Relaxed structures: MgO2

The amount of Pt in MgO2 was varied, by putting it in place of one Mg atom in cells of 48, 24 and 12 atoms. In each cell the atoms and the lattice relaxed.

MgO2 (Pa-3), relaxed in WC (GPAW):
{"group": "Pa-3", "cell": {"a": 4.847}, "sites": [["Mg", "4a", 0, 0, 0], ["O", "8c", 0.0885, 0.5885, 0.9115]]}

Pt substituting for Mg in MgO2 (Pa-3), 6.25% Pt, spin-polarized, relaxed in r2SCAN (our DFT code) (doubtful: the cell's symmetry or starting geometry may have kept it from a lower structure):
{"group": "R-3", "cell": {"a": 13.742, "c": 8.435}, "sites": [["Mg", "9e", 0, 0.5, 0], ["Mg", "18f", 0.0003, 0.2518, 0.9982], ["Mg", "18f", 0.0833, 0.1673, 0.6646], ["O", "6c", 0, 0, 0.4115], ["O", "18f", 0.0007, 0.5007, 0.5884], ["O", "18f", 0.0244, 0.6367, 0.1387], ["O", "18f", 0.0272, 0.1458, 0.1457], ["O", "18f", 0.0297, 0.2203, 0.4705], ["O", "18f", 0.0538, 0.8543, 0.1997], ["Pt", "3a", 0, 0, 0]]}

Pt substituting for Mg in MgO2 (Pa-3), 6.25% Pt, spin-polarized, relaxed in PBEsol (our DFT code) (doubtful: the cell's symmetry or starting geometry may have kept it from a lower structure):
{"group": "R-3", "cell": {"a": 13.751, "c": 8.446}, "sites": [["Mg", "9e", 0, 0.5, 0], ["Mg", "18f", 0.0003, 0.2516, 0.9981], ["Mg", "18f", 0.0831, 0.1672, 0.6648], ["O", "6c", 0, 0, 0.412], ["O", "18f", 0.0006, 0.5006, 0.5879], ["O", "18f", 0.0244, 0.6366, 0.1391], ["O", "18f", 0.0278, 0.1446, 0.1446], ["O", "18f", 0.0293, 0.2203, 0.4705], ["O", "18f", 0.0539, 0.8541, 0.1999], ["Pt", "3a", 0, 0, 0]]}

Pt substituting for Mg in MgO2 (Pa-3), 12.5% Pt, relaxed in r2SCAN (our DFT code) (doubtful):
24
Lattice="0.004 4.9047 5.0065 -0.0147 -4.8172 4.9191 4.84 -0.034 -4.9671" pbc="T T T"
O 4.379 0.452 -2.049
O 1.947 0.453 -0.345
Pt 4.809 -4.795 0.015
Mg 2.404 -2.406 -0.021
O 4.429 -2.867 0.369
O 2.828 -0.411 0.473
O 4.326 2.072 0.467
O 1.964 -2.806 2.007
O 0.405 -0.389 2.08
O 2.05 1.909 2.172
Mg 4.761 2.351 2.506
Mg 2.536 -0.002 2.564
O 2.812 -1.998 2.943
O 2.804 2.91 2.982
O 4.335 0.54 3.194
O 0.343 -2.034 4.362
O 1.992 0.534 4.512
O 0.35 2.991 4.619
Mg -0.003 0.027 4.961
Mg 2.216 -2.212 5.149
O 2.896 -0.255 5.378
O 0.763 -0.752 6.51
Mg 0.013 -2.261 7.418
Mg 2.225 0.074 7.437

Pt substituting for Mg in MgO2 (Pa-3), 12.5% Pt, relaxed in PBEsol (our DFT code) (doubtful: the cells may differ in a second way, such as a distortion that only some of them made, so their differences needn't come from the stated change):
24
Lattice="0.0352 4.9003 5.0235 -0.0171 -4.8225 4.9452 4.8167 -0.0126 -4.9749" pbc="T T T"
Pt 4.809 0.041 -4.904
O 4.356 0.477 -2.054
O 1.947 0.464 -0.316
Mg 2.391 -2.392 -0.001
O 4.415 -2.855 0.371
O 2.832 -0.397 0.491
O 4.314 2.09 0.482
O 1.955 -2.792 2.023
O 0.399 -0.375 2.076
O 2.062 1.907 2.219
Mg 4.758 2.354 2.52
Mg 2.564 -0.001 2.585
O 2.798 -1.995 2.96
O 2.808 2.915 3.014
O 4.408 0.497 3.202
O 0.332 -2.047 4.359
O 2.022 0.546 4.527
O 0.367 2.986 4.653
Mg 0.01 0.031 4.956
Mg 2.173 -2.171 5.23
O 2.915 -0.233 5.409
O 0.812 -0.799 6.479
Mg 0.017 -2.259 7.462
Mg 2.204 0.085 7.491

Pt substituting for Mg in MgO2 (Pa-3), 25% Pt, spin-polarized, relaxed in r2SCAN (our DFT code):
{"group": "R-3", "cell": {"a": 6.913, "c": 8.505}, "sites": [["Mg", "9e", 0, 0.5, 0], ["O", "6c", 0, 0, 0.4129], ["O", "18f", 0.0049, 0.2401, 0.8752], ["Pt", "3a", 0, 0, 0]]}

Pt substituting for Mg in MgO2 (Pa-3), 25% Pt, spin-polarized, relaxed in PBEsol (our DFT code):
{"group": "R-3", "cell": {"a": 6.902, "c": 8.534}, "sites": [["Mg", "9e", 0, 0.5, 0], ["O", "6c", 0, 0, 0.4141], ["O", "18f", 0.0031, 0.2383, 0.8757], ["Pt", "3a", 0, 0, 0]]}

Pt substituting for Mg in MgO2 (Pa-3), 25% Pt, spin-polarized, relaxed in WC (GPAW):
{"group": "R-3", "cell": {"a": 6.905, "c": 8.541}, "sites": [["Mg", "9e", 0, 0.5, 0], ["O", "6c", 0, 0, 0.4139], ["O", "18f", 0.004, 0.2388, 0.8757], ["Pt", "3a", 0, 0, 0]]}
